Relaxed structures: Cd5HgS3Te3

One point defect at a time was put into Cd5HgS3Te3: Cd vacancy (site 2 of 5); Te vacancy (site 2 of 3). The perfect cell has 24 atoms. Its lattice was held, and the atoms relaxed.

Cd5HgS3Te3 (Pm), relaxed in PBE+D4 (CP2K):
{"group": "Pm", "cell": {"a": 7.592, "b": 4.414, "c": 10.752, "beta": 90.78}, "sites": [["Cd", "1a", 0.0235, 0, 0.0031], ["Cd", "1a", 0.3152, 0, 0.6823], ["Cd", "1a", 0.6401, 0, 0.3079], ["Cd", "1b", 0.1943, 0.5, 0.3576], ["Cd", "1b", 0.8518, 0.5, 0.6484], ["Hg", "1b", 0.483, 0.5, 0.9986], ["S", "1a", 0.3344, 0, 0.9194], ["S", "1b", 0.1784, 0.5, 0.5965], ["S", "1b", 0.4894, 0.5, 0.241], ["Te", "1a", 0.0064, 0, 0.2628], ["Te", "1a", 0.6506, 0, 0.5706], ["Te", "1b", 0.8329, 0.5, 0.9118]]}

A neutral Cd vacancy (site 2 of 5) in Cd5HgS3Te3 (Pm), 24-atom cell, relaxed in PBE (VASP):
23
Lattice="-7.6761 4.4538 -0.0305 7.6761 4.4538 0.0305 -0.043 4.4538 -10.8603" pbc="T T T"
Cd 7.376 8.908 -10.683
S -5.441 8.908 -10.215
S 2.466 8.908 -10.013
Te -1.521 6.817 -9.798
Te -1.521 10.998 -9.798
Cd 1.904 4.454 -7.692
Cd 2.608 8.908 -7.465
Cd -1.029 6.793 -6.917
Cd -1.029 11.022 -6.917
S 1.536 6.65 -6.488
S -6.14 6.711 -6.518
Te -2.533 4.454 -6.232
Te -1.982 8.908 -5.212
Cd -6.076 6.745 -3.866
Cd 1.6 6.617 -3.835
Cd -2.869 4.454 -3.362
Te -0.044 8.908 -3.174
Te 0.018 4.454 -2.881
S -3.826 6.7 -2.728
S 3.85 6.661 -2.697
Hg 3.565 2.249 -0.203
Hg 3.565 6.658 -0.203
Cd 0.116 4.454 -0.07

A neutral Cd vacancy (site 2 of 5) in Cd5HgS3Te3 (Pm), 24-atom cell, relaxed in PBE+D4 (CP2K):
23
Lattice="-7.592 4.4144 -0.0518 7.592 4.4144 0.0518 -0.0731 4.4144 -10.752" pbc="T T T"
Cd 7.142 8.829 -10.68
S -5.488 8.829 -10.204
S 2.396 8.829 -9.924
Te -1.578 6.765 -9.675
Te -1.578 10.893 -9.675
Cd 1.879 4.414 -7.651
Cd 2.582 8.829 -7.401
Cd -1.026 6.759 -6.819
Cd -1.026 10.899 -6.819
S -6.057 6.649 -6.472
S 1.535 6.594 -6.42
Te -2.505 4.414 -6.164
Te -2.014 8.829 -5.094
Cd 1.637 6.534 -3.79
Cd -5.955 6.709 -3.842
Cd -2.865 4.414 -3.315
Te 0 8.829 -3.085
Te 0.012 4.414 -2.869
S 3.882 6.538 -2.66
S -3.71 6.706 -2.712
Hg 3.475 2.203 -0.187
Hg 3.475 6.626 -0.187
Cd 0.082 4.414 -0.069

A neutral Te vacancy (site 2 of 3) in Cd5HgS3Te3 (Pm), 24-atom cell, relaxed in PBE (VASP):
23
Lattice="-7.6761 4.4538 -0.0305 7.6761 4.4538 0.0305 -0.043 4.4538 -10.8603" pbc="T T T"
Cd 0.086 8.908 -10.856
Hg 3.729 6.699 -10.822
Hg 3.729 11.116 -10.822
S -5.199 8.908 -10.028
S 2.513 8.908 -9.992
Te -1.334 6.7 -9.796
Te -1.334 11.115 -9.796
Cd 1.794 4.454 -7.53
Cd 2.681 8.908 -7.381
Cd -1.272 7.451 -6.865
Cd -1.272 10.364 -6.865
S -6.3 6.627 -6.517
S 1.376 6.734 -6.487
Te -2.356 4.454 -6.404
Cd 1.47 6.616 -3.907
Cd -6.206 6.745 -3.938
Cd -2.728 4.454 -3.624
Cd 4.948 4.454 -3.091
Te 0.068 8.908 -2.876
Te 0.034 4.454 -2.817
S -3.895 6.67 -2.724
S 3.781 6.691 -2.693
Cd -7.581 4.454 -0.048
